Monoclinic Al6SbP2As3 from first principles

This crystal was built from Al2PAs (R3m; itself made from GaAs by substitution) by replacing 33.3% of the P by Sb in an ordered pattern.

How was it computed?
GPAW relaxed the cell in PBE, with GPAW's PBE PAW data sets, plane waves to 550 eV, Gaussian smearing of 0.02 eV. That geometry also served for the hybrid PBE0 (VASP) and r2SCAN (VASP). A copy was also relaxed with the machine-learned potential MACE-MPA-0.

Computing times, on virtual CPUs of a shared server
Method | k-points | One run
PBE (GPAW) | 5×5×4 | 7.2 min on 2 CPUs
r2SCAN (VASP) | 5×5×4 | not given
PBE0 (VASP) | 3×3×2 | not given
MACE-MPA-0 | n/a | under 1 s on 1 CPU
One run is the wall time to compute the 12-atom cell from scratch, at fixed geometry with those k-points, plus any analysis of its bands, orbitals and charges, which differs between methods.

The PBE0 k-mesh misses a band edge, which was reached by a step of 0.27 eV along the PBE bands. The formation energy's elemental references include orthorhombic P.

Where are the atoms?
Monoclinic, Cm (No. 8), with a = 7.023 Å, b = 12.173 Å, c = 7.019 Å, β = 109.4°
Al 2a (0.005, 0, 0.019), 4b (0.497, 0.1661, 0.991), 2a (0.477, 0, 0.499), 4b (0.012, 0.1809, 0.501)
Sb 2a (0.875, 0, 0.623)
P 4b (0.375, 0.1654, 0.625)
As 2a (0.376, 0, 0.125), 4b (0.374, 0.3295, 0.125)

What does the calculation predict?
Property | Method and value
Band gap (eV) | PBE gives 1.29, PBE0 gives 2.64, r2SCAN gives 1.60
Formation energy (eV/atom) | PBE gives −0.464, MACE-MPA-0 gives −0.463
Volume per atom (Å³) | PBE gives 23.59, MACE-MPA-0 gives 23.26
Bulk modulus (GPa) | MACE-MPA-0 gives 81

In PBE the gap is nearly direct in this ordered cell; the valence edge is mainly As p and Sb p.

What is known of its stability?
At 0 K, MACE-MPA-0 finds no imaginary vibration at the zone centre.